Relaxed structures: Hg3ZnS3Se

In Hg3ZnS3Se, a fraction x of the Zn atoms was replaced by Mg. Every composition used one cell of 16 atoms with 2 of these sites, and the atoms and the lattice relaxed.

Hg3ZnS3Se (Pm), relaxed in LDA (CP2K):
{"group": "Pm", "cell": {"a": 6.672, "b": 4.068, "c": 7.051, "beta": 90.17}, "sites": [["Hg", "1a", 0.5049, 0, 0.3415], ["Hg", "1b", 0.0038, 0.5, 0.1721], ["Hg", "1b", 0.4945, 0.5, 0.8273], ["S", "1a", 0.3492, 0, 0.6661], ["S", "1a", 0.8825, 0, 0.3524], ["S", "1b", 0.3823, 0.5, 0.1675], ["Se", "1b", 0.8866, 0.5, 0.8155], ["Zn", "1a", 0.0042, 0, 0.6576]]}

Hg6MgZnS6Se2 (Cm), relaxed in PBEsol (VASP):
{"group": "Cm", "cell": {"a": 13.528, "b": 8.312, "c": 9.827, "beta": 133.33}, "sites": [["Hg", "2a", 0.0768, 0.5, 0.6623], ["Hg", "2a", 0.0897, 0, 0.6613], ["Hg", "4b", 0.3305, 0.2502, 0.1698], ["Hg", "4b", 0.4151, 0.2539, 0.827], ["Mg", "2a", 0.1743, 0.5, 0.3435], ["S", "2a", 0.2645, 0.5, 0.6587], ["S", "2a", 0.2713, 0, 0.65], ["S", "2a", 0.3412, 0, 0.3317], ["S", "2a", 0.3508, 0.5, 0.3366], ["S", "4b", 0.1057, 0.2467, 0.8302], ["Se", "4b", 0.0319, 0.2423, 0.1805], ["Zn", "2a", 0.1729, 0, 0.3407]]}

Hg6MgZnS6Se2 (Cm), relaxed in LDA (CP2K):
{"group": "Cm", "cell": {"a": 13.422, "b": 8.236, "c": 9.742, "beta": 133.39}, "sites": [["Hg", "2a", 0.0774, 0.5, 0.6625], ["Hg", "2a", 0.0901, 0, 0.6622], ["Hg", "4b", 0.3307, 0.2497, 0.1705], ["Hg", "4b", 0.4153, 0.2532, 0.8262], ["Mg", "2a", 0.1728, 0.5, 0.3418], ["S", "2a", 0.2652, 0.5, 0.661], ["S", "2a", 0.2711, 0, 0.6498], ["S", "2a", 0.3413, 0, 0.3322], ["S", "2a", 0.3519, 0.5, 0.3368], ["S", "4b", 0.1058, 0.2467, 0.8304], ["Se", "4b", 0.0307, 0.2408, 0.1792], ["Zn", "2a", 0.1732, 0, 0.341]]}

Hg3MgS3Se (Pm), relaxed in r2SCAN (VASP):
{"group": "Pm", "cell": {"a": 6.844, "b": 4.216, "c": 7.236, "beta": 90.18}, "sites": [["Hg", "1a", 0.5058, 0, 0.3362], ["Hg", "1b", 0.0024, 0.5, 0.1722], ["Hg", "1b", 0.4899, 0.5, 0.832], ["Mg", "1a", 0.0052, 0, 0.6589], ["S", "1a", 0.3625, 0, 0.6656], ["S", "1a", 0.8813, 0, 0.3419], ["S", "1b", 0.3803, 0.5, 0.1707], ["Se", "1b", 0.8807, 0.5, 0.8224]]}

Hg3MgS3Se (Pm), relaxed in PBEsol (VASP):
{"group": "Pm", "cell": {"a": 6.798, "b": 4.191, "c": 7.19, "beta": 90.17}, "sites": [["Hg", "1a", 0.5049, 0, 0.3356], ["Hg", "1b", 0.0032, 0.5, 0.1735], ["Hg", "1b", 0.4889, 0.5, 0.8324], ["Mg", "1a", 0.0055, 0, 0.6583], ["S", "1a", 0.3657, 0, 0.6654], ["S", "1a", 0.8802, 0, 0.3394], ["S", "1b", 0.38, 0.5, 0.1709], ["Se", "1b", 0.8795, 0.5, 0.8246]]}

Hg3MgS3Se (Pm), relaxed in LDA (CP2K):
{"group": "Pm", "cell": {"a": 6.75, "b": 4.155, "c": 7.128, "beta": 90.16}, "sites": [["Hg", "1a", 0.5057, 0, 0.3324], ["Hg", "1b", 0.0051, 0.5, 0.1769], ["Hg", "1b", 0.4869, 0.5, 0.8298], ["Mg", "1a", 0.0046, 0, 0.6617], ["S", "1a", 0.3682, 0, 0.6628], ["S", "1a", 0.8797, 0, 0.3387], ["S", "1b", 0.3802, 0.5, 0.1691], ["Se", "1b", 0.8775, 0.5, 0.8285]]}
